Relaxed structures: Ga3AlP2As2

In Ga3AlP2As2, every Ga atom was replaced by B or In. Each began in the structure of Ga3AlP2As2, and the atoms and the lattice relaxed within its symmetry.

Ga3AlP2As2 (R3m), relaxed in r2SCAN:
{"group": "R3m", "cell": {"a": 3.934, "c": 38.544}, "sites": [["Al", "3a", 0, 0, 0.7478], ["As", "3a", 0, 0, 0.1887], ["As", "3a", 0, 0, 0.4365], ["Ga", "3a", 0, 0, 0.2523], ["Ga", "3a", 0, 0, 0.5], ["Ga", "3a", 0, 0, 0.9998], ["P", "3a", 0, 0, 0.6863], ["P", "3a", 0, 0, 0.9385]]}

Ga3AlP2As2 (R3m), relaxed in PBEsol:
{"group": "R3m", "cell": {"a": 3.927, "c": 38.483}, "sites": [["Al", "3a", 0, 0, 0.2523], ["As", "3a", 0, 0, 0.5635], ["As", "3a", 0, 0, 0.8112], ["Ga", "3a", 0, 0, 0.0002], ["Ga", "3a", 0, 0, 0.4999], ["Ga", "3a", 0, 0, 0.7476], ["P", "3a", 0, 0, 0.0615], ["P", "3a", 0, 0, 0.3138]]}

Ga3AlP2As2 (R3m), relaxed in r2SCAN+D4:
{"group": "R3m", "cell": {"a": 3.919, "c": 38.398}, "sites": [["Al", "3a", 0, 0, 0.2522], ["As", "3a", 0, 0, 0.5635], ["As", "3a", 0, 0, 0.8113], ["Ga", "3a", 0, 0, 0.0002], ["Ga", "3a", 0, 0, 0.5], ["Ga", "3a", 0, 0, 0.7477], ["P", "3a", 0, 0, 0.0615], ["P", "3a", 0, 0, 0.3137]]}

B3AlP2As2 (R3m), relaxed in r2SCAN:
{"group": "R3m", "cell": {"a": 3.424, "c": 34.679}, "sites": [["Al", "3a", 0, 0, 0.2539], ["As", "3a", 0, 0, 0.5536], ["As", "3a", 0, 0, 0.808], ["B", "3a", 0, 0, 0.0068], ["B", "3a", 0, 0, 0.494], ["B", "3a", 0, 0, 0.7479], ["P", "3a", 0, 0, 0.0636], ["P", "3a", 0, 0, 0.3222]]}

B3AlP2As2 (R3m), relaxed in PBEsol:
{"group": "R3m", "cell": {"a": 3.357, "c": 35.137}, "sites": [["Al", "3a", 0, 0, 0.7441], ["As", "3a", 0, 0, 0.193], ["As", "3a", 0, 0, 0.4483], ["B", "3a", 0, 0, 0.2523], ["B", "3a", 0, 0, 0.5069], ["B", "3a", 0, 0, 0.9923], ["P", "3a", 0, 0, 0.6767], ["P", "3a", 0, 0, 0.9363]]}

In3AlP2As2 (R3m), relaxed in r2SCAN:
{"group": "R3m", "cell": {"a": 4.171, "c": 40.877}, "sites": [["Al", "3a", 0, 0, 0.2522], ["As", "3a", 0, 0, 0.5674], ["As", "3a", 0, 0, 0.8122], ["In", "3a", 0, 0, 0.5026], ["In", "3a", 0, 0, 0.7478], ["In", "3a", 0, 0, 0.9977], ["P", "3a", 0, 0, 0.0602], ["P", "3a", 0, 0, 0.31]]}

In3AlP2As2 (R3m), relaxed in PBEsol:
{"group": "R3m", "cell": {"a": 4.157, "c": 40.708}, "sites": [["Al", "3a", 0, 0, 0.7478], ["As", "3a", 0, 0, 0.1879], ["As", "3a", 0, 0, 0.4326], ["In", "3a", 0, 0, 0.0023], ["In", "3a", 0, 0, 0.2523], ["In", "3a", 0, 0, 0.4974], ["P", "3a", 0, 0, 0.6899], ["P", "3a", 0, 0, 0.9398]]}

In3AlP2As2 (R3m), relaxed in r2SCAN+D4:
{"group": "R3m", "cell": {"a": 4.157, "c": 40.743}, "sites": [["Al", "3a", 0, 0, 0.7479], ["As", "3a", 0, 0, 0.1878], ["As", "3a", 0, 0, 0.4326], ["In", "3a", 0, 0, 0.0023], ["In", "3a", 0, 0, 0.2522], ["In", "3a", 0, 0, 0.4973], ["P", "3a", 0, 0, 0.69], ["P", "3a", 0, 0, 0.9398]]}

In3AlP2As2 (R3m), held on the lattice of Ga3AlP2As2, relaxed in r2SCAN:
{"group": "R3m", "cell": {"a": 3.934, "c": 38.544}, "sites": [["Al", "3a", 0, 0, 0.7486], ["As", "3a", 0, 0, 0.188], ["As", "3a", 0, 0, 0.4319], ["In", "3a", 0, 0, 0.0025], ["In", "3a", 0, 0, 0.2522], ["In", "3a", 0, 0, 0.4966], ["P", "3a", 0, 0, 0.6903], ["P", "3a", 0, 0, 0.9399]]}

In3AlP2As2 (R3m), held on the lattice of Ga3AlP2As2, relaxed in PBEsol:
{"group": "R3m", "cell": {"a": 3.927, "c": 38.483}, "sites": [["Al", "3a", 0, 0, 0.7486], ["As", "3a", 0, 0, 0.188], ["As", "3a", 0, 0, 0.4319], ["In", "3a", 0, 0, 0.0025], ["In", "3a", 0, 0, 0.2523], ["In", "3a", 0, 0, 0.4965], ["P", "3a", 0, 0, 0.6902], ["P", "3a", 0, 0, 0.9399]]}
